Relaxed structures: Ge3Si3N8

One point defect at a time was put into Ge3Si3N8: N vacancy (site 3 of 8); Ge vacancy (site 2 of 2); H interstitial. The perfect cell has 28 atoms. Its lattice was held, and the atoms relaxed.

A neutral N vacancy (site 3 of 8) in Ge3Si3N8 (P3), 28-atom cell, spin-polarized, relaxed in PBEsol (GPAW):
{"group": "P3", "cell": {"a": 8.019, "c": 5.822}, "sites": [["Ge", "3d", 0.0753, 0.5639, 0.1881], ["Ge", "3d", 0.0938, 0.2603, 0.4973], ["N", "1a", 0, 0, 0.5116], ["N", "1b", "1/3", "2/3", 0.1226], ["N", "1c", "2/3", "1/3", 0.6408], ["N", "3d", 0.0023, 0.3054, 0.2262], ["N", "3d", 0.0378, 0.6407, 0.4773], ["N", "3d", 0.3256, 0.0063, 0.7478], ["N", "3d", 0.3925, 0.3357, 0.9578], ["Si", "3d", 0.2423, 0.0835, 0.9834], ["Si", "3d", 0.5182, 0.4291, 0.6998]]}

A neutral H interstitial in Ge3Si3N8 (P3), 28-atom cell, relaxed in PBEsol (GPAW):
29
Lattice="-5.8224 0 0 0 -6.9445 4.0094 0 6.9445 4.0094" pbc="T T T"
Si -5.719 -1.148 1.265
Ge -2.97 1.063 1.383
N -4.688 2.366 1.371
H -4.96 1.995 2.305
Ge -1.207 3.428 2.434
Si -4.091 -3.394 2.54
N -2.879 4.178 2.677
N -5.566 -4.317 2.759
N -5.5 -0.334 2.801
N -2.677 0.047 2.977
Si -4.041 -0.688 3.727
Ge -1.066 0.483 3.715
N -0.737 2.307 3.845
N -3.841 -2.408 3.957
Si -0.075 -5.175 4.232
Ge -2.874 5.139 4.254
N -1.486 -4.744 5.094
N -1.296 4.774 5.164
N -4.348 4.706 5.272
N -4.329 -0.107 5.36
N -1.266 0.11 5.503
Ge -1.097 2.971 5.537
Si -4.204 -2.887 5.575
Ge -2.878 0.617 6.229
N -2.79 2.466 6.162
N -5.673 -2.252 6.26
Si -5.738 -0.527 6.33
N -2.812 -0.035 7.914
N -5.711 0.043 7.987
